Computed properties of Ca4InBi (P4mm)

Ca4InBi was modelled from Ca4AlBi (P4mm; itself made from Mg2Si by substitution) by replacing Al by In.

Method
The geometry is from r2SCAN (VASP, 450 eV cutoff) under symmetry constraints. Values from PBE (VASP) and the machine-learned potential PET-MAD-S 1.6 follow a separate relaxation.

Computing times, on virtual CPUs of a shared server
Method | k-points | One run
r2SCAN (VASP) | 7×7×4 | 3.9 min on 2 CPUs
PBE (VASP) | 7×7×4 | 1.8 min on 1 CPU
r2SCAN+rVV10 (VASP) | 7×7×4 | 12 min on 2 CPUs
PET-MAD-S 1.6 | n/a | under 1 s on 1 CPU
One run is the wall time to compute the 6-atom cell from scratch, at fixed geometry with those k-points, plus any analysis of its bands, orbitals and charges, which differs between methods.

The density of states is a broadened average over interpolated bands, and can be 20% or more from the value at the Fermi level itself.

Properties
Property | r2SCAN | PBE | PET-MAD-S 1.6
Formation energy (eV/atom) | −0.628 | −0.513 | −0.651
Volume per atom (Å³) | 33.91 | 34.27 | 33.65
Bulk modulus (GPa) | n/a | n/a | 29
Density of states at E_F (states/eV per atom) | 0.68 | 0.74 | n/a
Highest phonon at Γ (cm⁻¹) | n/a | n/a | 213

It has no band gap in r2SCAN, and the states at the Fermi level are mainly Ca d and In p.

Stability
At 0 K, local-orbital PBE in the program CP2K finds no imaginary vibration at the zone centre.

Structure
The crystal is tetragonal (P4mm). Its primitive cell in JSON:
{"lattice_angstrom": [[4.8784, 0.0, 0.0], [0.0, -4.8784, 0.0], [0.0, 0.0, -8.55]], "species": ["In", "Ca", "Ca", "Ca", "Ca", "Bi"], "fractional": [[0.5, 0.5, 0.257], [0.5, 0.0, 0.0031], [0.5, 0.5, 0.6364], [0.0, 0.5, 0.0031], [0.0, 0.0, 0.3599], [0.0, 0.0, 0.7405]]}